Relaxed structures: ZrMo2SnSe8

Hydrostatic pressure was applied to ZrMo2SnSe8. The atoms and the lattice relaxed at each pressure.

ZrMo2SnSe8 (P2/m), unstable to distortion according to a learned potential, relaxed in rev-vdW-DF2 (VASP):
{"group": "P2/m", "cell": {"a": 6.269, "b": 3.583, "c": 12.216, "beta": 90.32}, "sites": [["Mo", "1c", 0, 0, 0.5], ["Mo", "1h", 0.5, 0.5, 0.5], ["Se", "2m", 0.3315, 0, 0.3722], ["Se", "2m", 0.3406, 0, 0.8609], ["Se", "2n", 0.1688, 0.5, 0.6273], ["Se", "2n", 0.1733, 0.5, 0.1394], ["Sn", "1a", 0, 0, 0], ["Zr", "1e", 0.5, 0.5, 0]]}

ZrMo2SnSe8 (P2/m), at 1 GPa, relaxed in r2SCAN+rVV10 (VASP):
{"group": "P2/m", "cell": {"a": 6.242, "b": 3.587, "c": 12.134, "beta": 90.5}, "sites": [["Mo", "1c", 0, 0, 0.5], ["Mo", "1h", 0.5, 0.5, 0.5], ["Se", "2m", 0.3313, 0, 0.3729], ["Se", "2m", 0.3383, 0, 0.8621], ["Se", "2n", 0.1687, 0.5, 0.1372], ["Se", "2n", 0.1691, 0.5, 0.6265], ["Sn", "1a", 0, 0, 0], ["Zr", "1e", 0.5, 0.5, 0]]}

ZrMo2SnSe8 (P2/m), at 1 GPa, relaxed in rev-vdW-DF2 (VASP):
{"group": "P2/m", "cell": {"a": 6.236, "b": 3.568, "c": 12.024, "beta": 90.34}, "sites": [["Mo", "1c", 0, 0, 0.5], ["Mo", "1h", 0.5, 0.5, 0.5], ["Se", "2m", 0.3315, 0, 0.3698], ["Se", "2m", 0.3408, 0, 0.8584], ["Se", "2n", 0.1689, 0.5, 0.6296], ["Se", "2n", 0.1732, 0.5, 0.1418], ["Sn", "1a", 0, 0, 0], ["Zr", "1e", 0.5, 0.5, 0]]}

ZrMo2SnSe8 (P2/m), at 2 GPa, relaxed in r2SCAN+rVV10 (VASP):
{"group": "P2/m", "cell": {"a": 6.216, "b": 3.572, "c": 11.977, "beta": 90.49}, "sites": [["Mo", "1c", 0, 0, 0.5], ["Mo", "1h", 0.5, 0.5, 0.5], ["Se", "2m", 0.3313, 0, 0.371], ["Se", "2m", 0.3384, 0, 0.8601], ["Se", "2n", 0.1689, 0.5, 0.1392], ["Se", "2n", 0.1691, 0.5, 0.6283], ["Sn", "1a", 0, 0, 0], ["Zr", "1e", 0.5, 0.5, 0]]}

ZrMo2SnSe8 (P2/m), at 2 GPa, relaxed in rev-vdW-DF2 (VASP):
{"group": "P2/m", "cell": {"a": 6.208, "b": 3.552, "c": 11.885, "beta": 90.32}, "sites": [["Mo", "1c", 0, 0, 0.5], ["Mo", "1h", 0.5, 0.5, 0.5], ["Se", "2m", 0.3317, 0, 0.368], ["Se", "2m", 0.3408, 0, 0.8566], ["Se", "2n", 0.1688, 0.5, 0.6313], ["Se", "2n", 0.1731, 0.5, 0.1436], ["Sn", "1a", 0, 0, 0], ["Zr", "1e", 0.5, 0.5, 0]]}

ZrMo2SnSe8 (P2/m), at 4 GPa, relaxed in r2SCAN+rVV10 (VASP):
{"group": "P2/m", "cell": {"a": 6.168, "b": 3.545, "c": 11.749, "beta": 90.46}, "sites": [["Mo", "1c", 0, 0, 0.5], ["Mo", "1h", 0.5, 0.5, 0.5], ["Se", "2m", 0.3314, 0, 0.368], ["Se", "2m", 0.3386, 0, 0.857], ["Se", "2n", 0.1691, 0.5, 0.6311], ["Se", "2n", 0.1691, 0.5, 0.1421], ["Sn", "1a", 0, 0, 0], ["Zr", "1e", 0.5, 0.5, 0]]}

ZrMo2SnSe8 (P2/m), at 4 GPa, relaxed in rev-vdW-DF2 (VASP):
{"group": "P2/m", "cell": {"a": 6.153, "b": 3.524, "c": 11.682, "beta": 90.32}, "sites": [["Mo", "1c", 0, 0, 0.5], ["Mo", "1h", 0.5, 0.5, 0.5], ["Se", "2m", 0.3317, 0, 0.3652], ["Se", "2m", 0.3411, 0, 0.8536], ["Se", "2n", 0.1689, 0.5, 0.634], ["Se", "2n", 0.1729, 0.5, 0.1464], ["Sn", "1a", 0, 0, 0], ["Zr", "1e", 0.5, 0.5, 0]]}
